Relaxed structures from a DFT study of H on O's site in GeO2 (P42/mnm)

They can include metastable forms and reference structures, such as a clean host or a free molecule. Learned potentials proposed many of the starting structures, and made any amorphous part.

A periodic cell (Ge32HO63, charge +1), relaxed in r2SCAN:
96
Lattice="0 8.8233 -5.7402 8.8233 0 -5.7402 -8.8233 0 -5.7402" pbc="T T T"
O 0.885 8.013 -15.821
O 1.338 5.764 -14.358
O -1.343 7.481 -14.369
Ge 4.405 8.822 -14.348
O 0.853 3.525 -12.899
O -0.851 5.273 -12.921
Ge -2.197 6.628 -12.914
Ge 2.202 6.618 -12.918
O -3.552 7.973 -12.921
O 0.86 7.969 -12.923
O 5.262 7.954 -12.917
O -1.358 3.079 -11.481
O 3.057 3.059 -11.48
Ge -4.408 4.416 -11.48
Ge -0.008 4.422 -11.481
O -3.058 5.767 -11.481
O 1.346 5.754 -11.482
O -5.745 7.467 -11.482
O -1.342 7.483 -11.481
O 3.059 7.474 -11.482
Ge -4.403 8.816 -11.482
Ge 4.407 8.816 -11.481
O -0.813 0.885 -10.081
Ge -2.215 2.217 -10.051
O 0.854 3.522 -10.064
Ge -6.608 6.61 -10.051
Ge 2.248 2.248 -10.01
O 5.263 3.549 -10.043
O -3.558 3.552 -10.048
O -5.272 5.267 -10.048
O -0.85 5.272 -10.041
O 3.549 5.265 -10.043
Ge -2.198 6.627 -10.048
Ge 2.202 6.618 -10.045
Ge 6.587 6.589 -10.03
O -3.553 7.974 -10.041
O 0.858 7.967 -10.041
O 5.262 7.954 -10.044
Ge 0.008 0.01 -8.614
O -3.061 1.34 -8.617
O 1.354 1.355 -8.622
O -5.752 3.072 -8.624
O -1.347 3.058 -8.616
O 3.074 3.076 -8.592
Ge -4.411 4.414 -8.615
Ge -0.003 4.405 -8.608
Ge 4.416 4.417 -8.606
O -3.068 5.756 -8.628
O 1.34 5.761 -8.606
O 5.757 5.757 -8.594
O -5.766 7.478 -8.616
O -1.345 7.481 -8.594
O 3.057 7.478 -8.607
Ge 4.405 8.822 -8.614
O -5.3 0.855 -7.159
O -0.856 0.861 -7.182
O 3.552 0.86 -7.176
Ge -6.585 2.241 -7.205
Ge -2.207 2.203 -7.178
Ge 2.206 2.207 -7.167
Ge 6.608 2.217 -7.171
O -3.56 3.549 -7.178
O 0.858 3.553 -7.175
O 5.267 3.553 -7.173
O -5.276 5.265 -7.179
O -0.87 5.264 -7.178
O 3.553 5.269 -7.173
Ge -2.237 6.587 -7.193
Ge 2.216 6.609 -7.172
O 0.882 8.008 -7.144
H -7.387 1.438 -5.757
Ge 0.003 0.004 -5.742
O -3.07 1.347 -5.741
O 1.346 1.347 -5.74
O 5.771 1.332 -5.741
O -1.352 3.061 -5.741
O 3.064 3.066 -5.74
Ge -4.407 4.417 -5.741
Ge -0.009 4.408 -5.741
O -3.078 5.746 -5.741
O 1.331 5.771 -5.741
O -1.396 7.429 -5.742
Ge -0.124 8.7 -5.742
O -5.302 0.856 -4.324
O -0.857 0.86 -4.301
O 3.553 0.86 -4.306
Ge -2.207 2.203 -4.305
Ge 2.206 2.207 -4.312
O 0.858 3.553 -4.306
O -0.87 5.264 -4.305
Ge 0.007 0.008 -2.87
O -3.062 1.34 -2.865
O 1.352 1.353 -2.862
O -1.347 3.058 -2.867
Ge -0.003 4.406 -2.874
O -0.815 0.885 -1.403

A periodic cell (Ge32HO63, charge -1), relaxed in r2SCAN:
96
Lattice="0 8.8233 -5.7402 8.8233 0 -5.7402 -8.8233 0 -5.7402" pbc="T T T"
O 0.822 7.886 -15.726
O 3.067 7.487 -14.35
Ge 0.004 4.41 -14.339
O -1.344 7.481 -14.325
O 0.839 3.56 -12.889
O -0.861 5.281 -12.906
Ge -2.203 6.622 -12.906
Ge 2.219 6.625 -12.912
O -3.544 7.964 -12.906
O 0.866 7.971 -12.905
O 5.277 7.978 -12.916
O -1.347 3.05 -11.477
O 3.223 3.225 -11.476
Ge -0.01 4.426 -11.475
Ge 4.499 4.5 -11.476
O -3.065 5.76 -11.477
O 1.364 5.766 -11.476
O 5.802 5.803 -11.477
O -5.775 7.478 -11.477
O -1.342 7.482 -11.476
O 3.071 7.496 -11.476
O 7.466 7.468 -11.475
Ge -4.399 8.815 -11.475
Ge 8.775 8.776 -11.479
Ge 2.251 2.253 -10.149
O 0.837 3.562 -10.06
O -0.939 0.823 -9.987
Ge -2.206 2.199 -10.034
O -3.549 3.558 -10.041
O 5.339 3.609 -10.025
O -5.267 5.276 -10.042
O -0.863 5.28 -10.046
O 3.608 5.34 -10.025
Ge -6.626 6.618 -10.033
Ge -2.204 6.62 -10.046
Ge 2.22 6.625 -10.04
Ge 6.635 6.637 -10.017
O -3.544 7.962 -10.046
O 0.866 7.97 -10.046
O 5.276 7.977 -10.034
Ge -4.414 0.006 -8.598
Ge 0.016 0.018 -8.606
Ge 4.41 0.005 -8.612
O -3.095 1.376 -8.587
O 1.354 1.355 -8.637
O 5.725 1.378 -8.626
O -5.753 3.072 -8.573
O -1.337 3.068 -8.609
O 3.072 3.073 -8.636
O 7.486 3.067 -8.601
Ge -4.408 4.417 -8.603
Ge 0.004 4.411 -8.612
Ge 4.416 4.417 -8.609
O -7.449 5.729 -8.587
O 1.377 5.726 -8.626
O -3.057 5.768 -8.614
O 5.768 5.769 -8.597
O -1.346 7.479 -8.63
O 3.066 7.488 -8.601
O -0.854 0.868 -7.165
O 3.552 0.865 -7.176
Ge -2.199 2.22 -7.171
Ge 2.206 2.207 -7.195
Ge 6.615 2.197 -7.178
O -3.486 3.607 -7.186
O 0.864 3.553 -7.176
O 5.273 3.558 -7.169
O -5.217 5.339 -7.186
O -0.846 5.278 -7.176
O 3.557 5.274 -7.169
Ge -2.187 6.637 -7.195
Ge 2.196 6.616 -7.178
O 0.814 7.874 -7.229
O -5.263 0.842 -7.149
Ge -6.571 2.253 -7.056
H -7.824 1 -5.755
Ge 0.009 0.01 -5.735
Ge 4.413 0.011 -5.735
O -3.059 1.365 -5.735
O 1.354 1.355 -5.733
O 5.741 1.358 -5.735
O -1.329 3.072 -5.736
O 3.061 3.063 -5.734
Ge 0.01 4.414 -5.735
Ge 4.406 4.407 -5.735
O 1.357 5.742 -5.734
O -5.264 0.838 -4.32
O -0.854 0.868 -4.306
O 3.551 0.865 -4.293
Ge -2.199 2.221 -4.3
Ge 2.205 2.206 -4.271
O 0.863 3.551 -4.293
O -0.847 5.277 -4.294
Ge 0.014 0.015 -2.865
O 1.353 1.354 -2.826
O -0.95 0.816 -1.489

A periodic cell (Ge32HO63, atomic moments summing to 0.9 μB), relaxed in r2SCAN:
96
Lattice="0 8.8233 -5.7402 8.8233 0 -5.7402 -8.8233 0 -5.7402" pbc="T T T"
O 0.886 8.014 -15.824
O 1.335 5.775 -14.366
O -1.342 7.485 -14.376
O 0.842 3.56 -12.915
O -0.861 5.287 -12.923
Ge -2.199 6.628 -12.918
Ge 2.203 6.62 -12.923
O -3.54 7.965 -12.923
O 0.854 7.96 -12.922
O 5.266 7.953 -12.919
H 1.458 1.461 -11.478
O -1.361 3.09 -11.485
Ge -0.006 4.431 -11.484
O -3.064 5.762 -11.485
O 1.347 5.763 -11.486
O -5.738 7.466 -11.485
O -1.343 7.485 -11.485
O 3.061 7.478 -11.485
Ge -4.396 8.821 -11.485
Ge 4.409 8.821 -11.485
O -0.813 0.889 -10.083
Ge -2.209 2.222 -10.054
O -3.56 3.55 -10.051
O 0.842 3.561 -10.055
O -5.277 5.267 -10.051
Ge -6.605 6.617 -10.054
Ge -2.2 6.627 -10.052
O 5.266 7.953 -10.05
Ge 2.207 2.211 -10.041
O 5.272 3.554 -10.045
O -0.862 5.288 -10.047
O 3.553 5.277 -10.045
Ge 2.203 6.62 -10.048
Ge 6.583 6.587 -10.033
O -3.541 7.965 -10.046
O 0.854 7.96 -10.048
Ge 0.011 0.014 -8.613
O -3.052 1.34 -8.625
O 1.343 1.346 -8.583
O -5.762 3.065 -8.616
O -1.346 3.065 -8.617
O 3.061 3.066 -8.613
Ge -4.422 4.405 -8.616
Ge -0.004 4.417 -8.613
Ge 4.402 4.405 -8.614
O -3.074 5.753 -8.63
O 1.337 5.775 -8.605
O 5.75 5.753 -8.599
O -5.762 7.481 -8.617
O -1.343 7.485 -8.594
O 3.061 7.481 -8.613
Ge 4.413 8.822 -8.616
O -5.267 0.845 -7.174
O -0.866 0.858 -7.182
O 3.561 0.863 -7.178
Ge -6.616 2.211 -7.188
Ge -2.207 2.206 -7.182
Ge 2.205 2.208 -7.172
Ge 6.614 2.222 -7.175
O 5.263 3.549 -7.179
O -3.551 3.555 -7.185
O 0.859 3.564 -7.177
O -5.272 5.276 -7.185
O -0.873 5.271 -7.179
O 3.546 5.267 -7.179
Ge -2.24 6.586 -7.196
Ge 2.218 6.617 -7.176
O 0.884 8.012 -7.147
Ge 0.002 0.005 -5.745
O -3.063 1.349 -5.745
O 1.343 1.346 -5.744
O 5.776 1.334 -5.745
O -5.746 3.082 -5.745
O -1.349 3.065 -5.745
O 3.066 3.069 -5.744
Ge -4.42 4.407 -5.745
Ge -0.006 4.412 -5.745
Ge 4.414 4.417 -5.745
O -3.082 5.744 -5.745
O 1.331 5.779 -5.745
O -1.393 7.434 -5.745
Ge -0.117 8.71 -5.745
O -5.265 0.846 -4.314
O -0.866 0.858 -4.308
O 3.561 0.862 -4.312
Ge -2.206 2.207 -4.308
Ge 2.205 2.208 -4.317
O 0.858 3.564 -4.312
O -0.873 5.27 -4.311
Ge -4.41 -0.001 -2.872
Ge 0.011 0.014 -2.877
O -3.05 1.339 -2.865
O 1.342 1.345 -2.906
O -1.347 3.065 -2.873
Ge -0.004 4.417 -2.877
O -0.813 0.89 -1.406

A periodic cell (Ge78HO155, charge +1), relaxed in r2SCAN:
234
Lattice="0 13.235 2.8701 -13.235 0 2.8701 8.8233 4.4117 11.4803" pbc="T T T"
O -5.27 0.859 1.435
O -0.814 0.885 1.397
Ge -2.217 2.221 1.43
O -0.852 5.265 1.437
O -3.051 1.339 2.859
O -7.482 1.35 2.869
O 1.357 1.357 2.852
O -10.164 3.071 2.87
O -5.761 3.065 2.869
O -1.342 3.058 2.863
Ge -8.802 4.434 2.87
Ge -4.415 4.414 2.871
Ge 0.001 4.406 2.871
O 1.351 5.747 2.866
O -7.469 5.766 2.87
O -3.063 5.756 2.867
O -5.761 7.474 2.87
O -1.35 7.471 2.868
Ge -4.424 8.812 2.87
Ge -0.006 8.816 2.869
O -3.084 10.151 2.87
O -1.4 11.835 2.87
Ge -0.128 13.107 2.869
O -9.713 0.858 4.283
Ge -6.615 2.206 4.305
Ge -2.208 2.206 4.303
Ge 2.208 2.208 4.314
Ge -10.981 2.253 4.333
O -12.378 3.522 4.283
O -3.554 3.55 4.302
O 0.86 3.549 4.302
O -7.965 3.555 4.305
O -9.679 5.269 4.305
O -5.27 5.269 4.307
O -0.858 5.265 4.302
Ge -11.028 6.618 4.306
Ge -6.612 6.62 4.308
Ge -2.207 6.614 4.304
Ge 2.207 6.614 4.306
O -7.963 7.962 4.306
O -3.556 7.961 4.307
O 0.858 7.964 4.302
O -9.681 9.674 4.307
O -5.273 9.677 4.309
O -0.867 9.678 4.302
Ge -6.618 11.024 4.307
Ge -2.244 10.992 4.323
O -3.558 12.368 4.305
O 0.884 12.421 4.267
O -5.76 3.063 5.74
O -1.347 3.062 5.737
O 3.065 3.065 5.743
Ge -8.805 4.428 5.745
Ge -4.41 4.409 5.742
Ge -0.001 4.411 5.741
O -7.469 5.763 5.743
O -3.063 5.756 5.739
O 1.347 5.757 5.739
O -10.172 7.473 5.74
O -5.76 7.473 5.745
O -1.348 7.474 5.737
O 3.063 7.475 5.74
Ge -8.819 8.816 5.742
Ge -4.419 8.813 5.745
Ge -0.003 8.821 5.737
O -11.898 10.18 5.739
O -7.482 10.174 5.743
O 1.337 10.185 5.727
O -10.157 11.88 5.739
O -5.765 11.889 5.741
O -1.345 11.891 5.718
Ge -8.809 13.229 5.739
Ge -4.413 13.234 5.74
Ge 0.008 13.243 5.733
O -10.156 3.079 5.755
O -3.072 10.163 5.757
Ge -6.618 2.205 7.175
Ge -2.206 2.206 7.175
O -7.96 3.557 7.178
O -3.553 3.552 7.177
O 0.857 3.552 7.174
O 5.274 3.554 7.18
O -9.676 5.273 7.178
O -5.267 5.268 7.179
O -0.859 5.269 7.175
O 3.557 5.272 7.179
Ge -6.612 6.616 7.183
Ge -2.205 6.616 7.172
Ge 2.205 6.617 7.175
O -7.961 7.962 7.178
O -3.554 7.961 7.178
O 0.859 7.969 7.171
O -9.68 9.675 7.175
O -5.272 9.679 7.177
O -0.857 9.686 7.17
O 3.551 9.683 7.17
Ge -11.014 11.018 7.169
Ge -6.616 11.026 7.178
Ge -2.199 11.036 7.178
Ge 2.205 11.03 7.169
O -7.969 12.383 7.178
O -3.55 12.377 7.172
O 0.86 12.384 7.163
O -5.268 14.094 7.173
O -0.852 14.097 7.162
O -5.756 3.066 8.611
O -1.349 3.064 8.613
O 3.062 3.064 8.613
Ge -8.82 4.413 8.614
Ge -4.409 4.411 8.613
Ge -0.001 4.41 8.608
Ge 4.409 4.41 8.613
O 5.773 5.75 8.623
O -7.471 5.758 8.617
O -3.063 5.758 8.612
O 1.345 5.759 8.611
O -5.756 7.475 8.618
O -1.347 7.477 8.608
O 3.062 7.476 8.61
Ge -8.821 8.818 8.612
Ge -4.41 8.825 8.611
Ge 0 8.826 8.607
Ge 4.406 8.826 8.608
O -7.478 10.171 8.611
O -3.062 10.172 8.61
O 1.345 10.175 8.603
O -10.177 11.895 8.601
O -5.759 11.888 8.61
O -1.346 11.892 8.609
O 3.062 11.891 8.602
Ge -8.827 13.237 8.611
Ge -4.411 13.235 8.61
Ge -0.001 13.237 8.607
Ge 4.412 13.236 8.61
O -7.486 14.586 8.605
O -3.062 14.581 8.607
O 1.346 14.584 8.608
O 0.854 3.554 10.047
O -0.862 5.271 10.048
O 3.553 5.27 10.048
Ge -2.204 6.619 10.038
Ge 2.202 6.618 10.044
O -3.55 7.962 10.049
O 0.859 7.969 10.043
O 5.263 7.966 10.046
O -5.268 9.679 10.048
O -0.856 9.685 10.043
O 3.549 9.685 10.043
Ge -6.617 11.029 10.045
Ge -2.207 11.029 10.046
Ge 2.203 11.034 10.038
O -7.968 12.378 10.043
O -3.554 12.376 10.047
O 0.856 12.379 10.042
O 5.266 12.374 10.043
O -9.685 14.096 10.041
O -5.271 14.093 10.044
O -0.86 14.094 10.043
O 3.548 14.092 10.042
Ge 2.204 15.441 10.049
O -3.551 3.558 10.057
O -5.263 5.272 10.057
Ge -6.617 6.617 10.052
Ge 6.607 6.633 10.051
O -7.964 7.963 10.05
Ge -4.405 4.418 11.486
Ge -0.005 4.412 11.478
Ge 4.403 4.406 11.481
O 5.768 5.749 11.481
O -3.057 5.765 11.497
O 1.336 5.762 11.484
O -5.752 7.47 11.489
O -1.336 7.487 11.47
O 3.061 7.476 11.48
O 7.469 7.489 11.48
Ge -4.41 8.82 11.479
Ge 0.013 8.838 11.477
Ge 4.404 8.828 11.478
O -7.476 10.169 11.479
O -3.061 10.161 11.486
O 1.35 10.176 11.478
O 5.763 10.165 11.478
O -5.759 11.888 11.481
O -1.349 11.887 11.481
O 3.06 11.887 11.476
Ge -4.413 13.236 11.481
Ge -0.003 13.236 11.479
Ge 4.401 13.227 11.476
O -7.475 14.585 11.48
O -3.066 14.585 11.483
O 1.343 14.583 11.481
O 5.75 14.574 11.463
O -0.887 5.267 12.935
Ge 2.206 6.619 12.915
Ge -2.166 6.656 12.892
O -3.555 7.936 12.936
O 0.856 7.967 12.916
O 5.263 7.966 12.914
O -5.264 9.679 12.912
O -0.858 9.681 12.917
O 3.551 9.684 12.915
Ge -6.621 11.031 12.913
Ge -2.207 11.031 12.916
Ge 2.207 11.034 12.912
Ge 6.613 11.029 12.913
O -3.553 12.379 12.918
O 0.857 12.377 12.914
O 5.265 12.374 12.911
O -5.27 14.096 12.918
O -0.862 14.092 12.919
O 3.549 14.09 12.913
O 7.956 14.089 12.916
Ge -6.612 15.447 12.913
Ge -2.206 15.439 12.917
Ge 2.201 15.439 12.916
Ge 6.579 15.403 12.898
O 5.266 16.78 12.918
O -5.227 5.295 12.952
H -2.969 5.854 14.336
Ge -4.418 8.836 14.349
O -5.758 11.882 14.349
Ge 0.002 13.232 14.35
O -3.062 10.165 14.351
O -1.348 11.886 14.351
Ge -4.413 13.234 14.351
O -3.073 14.596 14.361
O 1.344 14.582 14.353
O -5.757 16.301 14.372
O -1.354 16.304 14.357
O 3.059 16.297 14.353
O -3.553 12.377 15.786
Ge -2.191 15.43 15.789
O -3.529 16.83 15.822
O 0.854 16.794 15.782

A periodic cell (Ge32HO63, charge +1), relaxed in HSE06:
96
Lattice="0 8.8233 -5.7402 8.8233 0 -5.7402 -8.8233 0 -5.7402" pbc="T T T"
O 0.872 8.011 -15.826
O 1.343 5.768 -14.357
O -1.348 7.476 -14.368
Ge 4.406 8.821 -14.347
O 0.854 3.53 -12.902
O -0.845 5.266 -12.92
Ge -2.196 6.629 -12.912
Ge 2.202 6.618 -12.919
O -3.559 7.979 -12.92
O 0.855 7.975 -12.924
O 5.257 7.958 -12.917
O -1.36 3.071 -11.481
Ge -4.407 4.417 -11.481
Ge -0.004 4.42 -11.482
O -3.053 5.772 -11.481
O 1.351 5.76 -11.481
O -5.754 7.465 -11.482
O -1.346 7.479 -11.482
O 3.053 7.469 -11.481
Ge -4.405 8.82 -11.482
Ge 4.405 8.817 -11.481
O -0.815 0.872 -10.085
Ge -2.216 2.218 -10.051
O 0.854 3.528 -10.062
Ge -6.607 6.608 -10.05
Ge -2.197 6.628 -10.051
Ge 2.254 2.256 -10.014
O -3.561 3.559 -10.048
O 5.261 3.555 -10.042
O -5.266 5.264 -10.048
O -0.844 5.265 -10.043
O 3.554 5.262 -10.042
Ge 2.202 6.618 -10.043
Ge 6.585 6.586 -10.027
O -3.56 7.98 -10.043
O 0.854 7.973 -10.039
O 5.258 7.958 -10.046
Ge 0.01 0.011 -8.617
O -3.057 1.345 -8.617
O 1.363 1.365 -8.626
O -5.757 3.067 -8.624
O -1.35 3.053 -8.617
O 3.068 3.071 -8.593
Ge -4.409 4.415 -8.615
Ge -0.003 4.407 -8.607
Ge 4.418 4.418 -8.606
O -3.063 5.761 -8.629
O 1.345 5.765 -8.605
O 5.761 5.762 -8.593
O -5.771 7.475 -8.617
O -1.35 7.475 -8.596
O 3.052 7.475 -8.605
Ge 4.406 8.821 -8.615
O -5.294 0.855 -7.162
O -0.849 0.857 -7.184
O 3.555 0.855 -7.178
Ge -6.578 2.246 -7.201
Ge -2.207 2.203 -7.179
Ge 2.205 2.206 -7.161
Ge 6.607 2.218 -7.172
O -3.563 3.555 -7.179
O 0.853 3.557 -7.177
O 5.264 3.56 -7.173
O -5.27 5.262 -7.179
O -0.866 5.259 -7.177
O 3.559 5.265 -7.173
Ge -2.239 6.585 -7.195
Ge 2.217 6.608 -7.173
O 0.869 8.007 -7.139
H -7.39 1.435 -5.757
Ge 0.003 0.004 -5.741
O 1.349 1.349 -5.74
O 5.772 1.34 -5.741
O -3.064 1.352 -5.74
O -5.762 3.063 -5.74
O -1.356 3.054 -5.741
O 3.061 3.063 -5.74
Ge -4.402 4.422 -5.74
Ge -0.008 4.406 -5.74
O -3.073 5.751 -5.741
O 1.339 5.773 -5.741
O -1.405 7.42 -5.741
Ge -0.143 8.681 -5.742
O -5.297 0.856 -4.322
O -0.851 0.856 -4.299
O 3.556 0.855 -4.305
Ge -2.206 2.203 -4.303
Ge 2.205 2.206 -4.317
O 0.853 3.557 -4.304
O -0.867 5.259 -4.306
Ge 0.008 0.01 -2.867
O -3.059 1.345 -2.865
O 1.361 1.361 -2.857
O -1.35 3.054 -2.865
Ge -0.003 4.407 -2.875
O -0.816 0.872 -1.398

A periodic cell (Ge32HO63, net moment 1 μB), relaxed in HSE06:
96
Lattice="0 8.8233 -5.7402 8.8233 0 -5.7402 -8.8233 0 -5.7402" pbc="T T T"
O 0.873 8.017 -15.829
O 1.341 5.787 -14.369
O -1.348 7.478 -14.379
O 0.832 3.598 -12.921
O -0.866 5.29 -12.923
Ge -2.199 6.627 -12.92
Ge 2.205 6.622 -12.923
O -3.536 7.96 -12.923
O 0.846 7.96 -12.92
O 5.264 7.956 -12.917
H 1.49 1.494 -11.478
O -1.359 3.082 -11.485
Ge -4.409 4.418 -11.485
Ge -0.006 4.442 -11.484
O -3.061 5.766 -11.485
O 1.352 5.775 -11.486
O -5.745 7.468 -11.485
O -1.35 7.478 -11.485
O 3.058 7.475 -11.485
Ge -4.385 8.821 -11.486
Ge 4.407 8.822 -11.486
O -0.81 0.876 -10.088
Ge -2.209 2.224 -10.057
O -3.566 3.554 -10.052
O -5.272 5.261 -10.053
Ge -6.603 6.618 -10.056
Ge -2.2 6.627 -10.05
O 5.263 7.957 -10.052
Ge 2.204 2.208 -10.037
O 0.832 3.598 -10.049
O 5.271 3.56 -10.039
O -0.866 5.291 -10.046
O 3.557 5.275 -10.04
Ge 2.205 6.621 -10.048
Ge 6.576 6.58 -10.027
O -3.537 7.961 -10.046
O 0.845 7.96 -10.05
Ge 0.012 0.016 -8.61
O -3.039 1.345 -8.629
O 1.339 1.342 -8.551
O -5.77 3.057 -8.623
O -1.349 3.06 -8.62
O 3.053 3.057 -8.607
Ge -4.426 4.401 -8.616
Ge -0.006 4.426 -8.615
Ge 4.397 4.401 -8.614
Ge 8.817 4.425 -8.616
O -3.072 5.755 -8.63
O 1.343 5.788 -8.601
O 5.751 5.754 -8.6
O -5.767 7.479 -8.621
O -1.349 7.478 -8.591
O 3.055 7.478 -8.61
Ge -4.401 8.821 -8.614
Ge 4.422 8.82 -8.614
O -5.229 0.836 -7.181
O -0.867 0.849 -7.181
O 3.571 0.856 -7.178
Ge -6.619 2.208 -7.193
Ge -2.205 2.208 -7.183
Ge 2.199 2.203 -7.17
Ge 6.614 2.223 -7.172
O -3.552 3.56 -7.19
O 0.851 3.574 -7.178
O 5.258 3.554 -7.177
O -5.267 5.274 -7.19
O -0.869 5.267 -7.178
O 3.551 5.261 -7.177
Ge -2.247 6.579 -7.202
Ge 2.22 6.618 -7.173
O 0.872 8.016 -7.141
Ge -0.002 0.001 -5.745
O 1.346 1.349 -5.745
O 5.78 1.341 -5.744
O -3.052 1.355 -5.745
O -5.733 3.094 -5.744
O -1.352 3.062 -5.745
O 3.057 3.06 -5.745
Ge -4.427 4.4 -5.745
Ge -0.005 4.41 -5.745
O -3.081 5.745 -5.745
O 1.338 5.783 -5.745
O -1.407 7.42 -5.745
Ge -0.146 8.681 -5.745
O -5.228 0.836 -4.309
O -0.866 0.849 -4.309
O 3.571 0.854 -4.312
Ge -2.205 2.208 -4.308
Ge 2.2 2.203 -4.319
O 0.852 3.574 -4.312
O -0.87 5.267 -4.313
Ge 0.012 0.015 -2.88
O -3.038 1.345 -2.861
O 1.338 1.341 -2.939
O -1.349 3.059 -2.869
O -0.81 0.876 -1.401

A periodic cell (Ge32HO63, net moment 1 μB), relaxed in HSE06:
96
Lattice="0 8.8233 -5.7402 8.8233 0 -5.7402 -8.8233 0 -5.7402" pbc="T T T"
O 0.868 8.005 -15.822
O 1.34 5.785 -14.367
O -1.35 7.475 -14.377
O 0.825 3.601 -12.921
O -0.87 5.291 -12.921
Ge -2.2 6.625 -12.915
Ge 2.204 6.619 -12.922
O -3.534 7.954 -12.921
O 0.847 7.962 -12.922
O 5.261 7.956 -12.918
O -1.36 3.078 -11.482
O 3.075 3.077 -11.457
Ge -4.407 4.418 -11.483
Ge -0.006 4.438 -11.485
Ge 4.393 4.395 -11.479
O -3.062 5.763 -11.479
O 1.352 5.772 -11.483
O -5.747 7.466 -11.482
O -1.349 7.477 -11.482
O 3.057 7.472 -11.485
Ge -4.387 8.819 -11.485
Ge 4.409 8.82 -11.485
H 1.421 1.423 -11.194
O -0.821 0.869 -10.082
Ge -2.21 2.22 -10.052
O -3.565 3.553 -10.051
O -5.273 5.26 -10.051
Ge -6.605 6.616 -10.052
Ge -2.2 6.625 -10.05
O 0.842 7.953 -10.053
O 5.264 7.955 -10.052
Ge 2.212 2.214 -10.025
O 0.841 3.583 -10.047
O 5.272 3.558 -10.038
O -0.86 5.284 -10.044
O 3.557 5.274 -10.038
Ge 2.204 6.62 -10.046
Ge 6.58 6.582 -10.034
O -3.542 7.965 -10.044
Ge 0.009 0.011 -8.61
O -3.04 1.343 -8.626
O 1.347 1.348 -8.568
O -5.769 3.057 -8.635
O -1.349 3.06 -8.617
O 3.058 3.06 -8.601
Ge -4.427 4.399 -8.614
Ge -0.003 4.42 -8.613
Ge 4.404 4.406 -8.611
Ge 8.814 4.426 -8.616
O -3.069 5.756 -8.627
O 1.34 5.784 -8.6
O 5.755 5.756 -8.602
O -5.766 7.476 -8.617
O -1.349 7.476 -8.59
O 3.056 7.476 -8.611
Ge -4.406 8.822 -8.613
Ge 4.424 8.816 -8.616
O -5.224 0.826 -7.181
O -0.863 0.849 -7.182
O 3.569 0.856 -7.178
Ge -6.622 2.203 -7.211
Ge -2.207 2.206 -7.182
Ge 2.202 2.204 -7.17
Ge 6.616 2.222 -7.175
O -3.561 3.554 -7.184
O 0.853 3.571 -7.178
O 5.261 3.556 -7.176
O -5.272 5.264 -7.184
O -0.869 5.264 -7.178
O 3.554 5.263 -7.176
Ge -2.245 6.581 -7.194
Ge 2.22 6.618 -7.175
O 0.879 8.023 -7.141
O 1.345 1.347 -5.755
Ge -0.002 0 -5.745
O 5.783 1.34 -5.746
O -3.053 1.354 -5.743
O -1.353 3.059 -5.745
O 3.061 3.063 -5.749
Ge -0.005 4.41 -5.745
O -3.082 5.743 -5.745
O 1.338 5.785 -5.746
O -1.401 7.424 -5.747
Ge -0.135 8.691 -5.741
O -5.242 0.844 -4.307
O -0.872 0.844 -4.313
O 3.574 0.854 -4.315
Ge -2.205 2.206 -4.305
Ge 2.201 2.203 -4.331
O 0.852 3.576 -4.315
O -0.87 5.266 -4.312
O 1.333 1.335 -2.967
Ge 0.012 0.014 -2.883
O -3.041 1.341 -2.86
O -1.349 3.058 -2.871
O -0.801 0.882 -1.4

A periodic cell (Ge32HO63, charge -1), relaxed in HSE06:
96
Lattice="0 8.8233 -5.7402 8.8233 0 -5.7402 -8.8233 0 -5.7402" pbc="T T T"
O 0.814 7.884 -15.719
Ge 0.005 4.412 -14.337
O -1.353 7.472 -14.324
O 3.063 7.484 -14.349
O 0.835 3.573 -12.889
O -0.858 5.277 -12.906
Ge -2.203 6.622 -12.902
Ge 2.221 6.625 -12.911
O -3.548 7.966 -12.906
O 0.863 7.974 -12.903
O 5.272 7.981 -12.917
O -1.351 3.041 -11.476
O 3.237 3.238 -11.476
Ge -0.011 4.428 -11.475
Ge 4.501 4.502 -11.477
O -3.062 5.763 -11.476
O 1.37 5.773 -11.475
O 5.801 5.802 -11.476
O -5.783 7.474 -11.476
O -1.345 7.479 -11.476
O 3.07 7.492 -11.475
O 7.456 7.458 -11.475
Ge -4.396 8.813 -11.475
Ge 8.754 8.755 -11.477
Ge 2.258 2.259 -10.154
O 0.834 3.576 -10.06
Ge -2.203 6.622 -10.051
O -0.94 0.815 -9.979
Ge -2.203 2.195 -10.031
O -3.554 3.561 -10.043
O 5.335 3.615 -10.022
O -5.264 5.271 -10.043
O -0.86 5.277 -10.046
O 3.614 5.337 -10.022
Ge -6.629 6.621 -10.031
Ge 2.221 6.625 -10.04
Ge 6.63 6.632 -10.015
O -3.548 7.965 -10.046
O 0.862 7.974 -10.048
O 5.271 7.981 -10.034
Ge -4.412 0.006 -8.597
Ge 0.017 0.018 -8.603
O -3.089 1.379 -8.586
O 1.357 1.359 -8.635
O 5.732 1.38 -8.626
O -5.755 3.07 -8.576
O -1.34 3.065 -8.609
O 3.068 3.07 -8.636
O 7.484 3.064 -8.602
Ge -4.407 4.418 -8.604
Ge 0.004 4.413 -8.613
Ge 4.416 4.417 -8.606
O -7.445 5.736 -8.586
O 1.379 5.734 -8.626
O -3.051 5.774 -8.619
O 5.773 5.774 -8.592
O -1.354 7.471 -8.629
O 3.063 7.485 -8.602
O -0.85 0.864 -7.163
O 3.558 0.861 -7.177
Ge -2.199 2.222 -7.171
Ge 2.205 2.206 -7.197
Ge 6.619 2.194 -7.181
O -3.488 3.614 -7.189
O 0.859 3.56 -7.177
O 5.27 3.56 -7.168
O -5.21 5.337 -7.189
O -0.843 5.274 -7.177
O 3.559 5.271 -7.169
Ge -2.193 6.632 -7.197
Ge 2.193 6.621 -7.18
O 0.808 7.877 -7.234
O -5.25 0.838 -7.149
Ge -6.564 2.261 -7.054
Ge 0.011 0.012 -5.736
Ge 4.413 0.013 -5.735
H -7.845 0.979 -5.749
O -3.051 1.371 -5.735
O 1.358 1.359 -5.734
O 5.748 1.36 -5.735
O -1.333 3.071 -5.735
O 3.057 3.059 -5.734
Ge 0.011 4.414 -5.735
Ge 4.405 4.407 -5.737
O 1.359 5.749 -5.735
O -5.25 0.834 -4.32
O -0.85 0.864 -4.309
O 3.558 0.86 -4.292
Ge -2.199 2.222 -4.299
Ge 2.203 2.204 -4.271
O 0.859 3.559 -4.292
O -0.843 5.273 -4.294
Ge -4.412 0.005 -2.873
Ge 0.016 0.017 -2.868
O 1.357 1.358 -2.83
O -0.947 0.81 -1.494
